Trigonal Mo4SSe3Te4 from first principles

The starting structure is that of MoSe2 (P6_3/mmc), with 1/2 of the Se replaced by Te and 1/8 of the Se replaced by S in one ordered arrangement.

How was it computed?
The geometry is from PBE+D3(BJ) (GPAW, 500 eV cutoff) under symmetry constraints. Values from the machine-learned potential PET-OMat-S+D3(BJ) follow a separate relaxation.

Computing times, on virtual CPUs of a shared server
Method | k-points | One run
PBE+D3(BJ) (GPAW) | 8×8×1 | 2 min on 2 CPUs
r2SCAN+rVV10 (VASP) | 8×8×1 | not given
PET-OMat-S+D3(BJ) | n/a | under 1 s on 1 CPU
One run is the wall time to compute the 12-atom cell from scratch, at fixed geometry with those k-points, plus any analysis of its bands, orbitals and charges, which differs between methods.

The formation energy's elemental references include the S8 molecule.

Where are the atoms?
The crystal is trigonal (P3m1). Its primitive cell in POSCAR format:
Mo4SSe3Te4
1.0
1.6812 -2.9119 0
1.6812 2.9119 0
0 0 26.2436
S Se Mo Te
1 3 4 4
Direct
0 0 0.8019
0.3333 0.6667 0.5648
0.3333 0.6667 0.6901
0 0 0.451
0 0 0.6274
0.3333 0.6667 0.8577
0 0 0.1236
0.3333 0.6667 0.3889
0 0 0.9296
0.3333 0.6667 0.0526
0 0 0.3174
0.3333 0.6667 0.1947

What does the calculation predict?
Property | PBE+D3(BJ) | PET-OMat-S+D3(BJ)
Formation energy (eV/atom) | −0.490 | −0.488
Volume per atom (Å³) | 21.41 | 21.59
Bulk modulus (GPa) | n/a | 53

It has no band gap in PBE+D3(BJ).

What is known of its stability?
At 0 K, PET-OMat-S+D3(BJ) finds no imaginary vibration in a supercell of 48 atoms.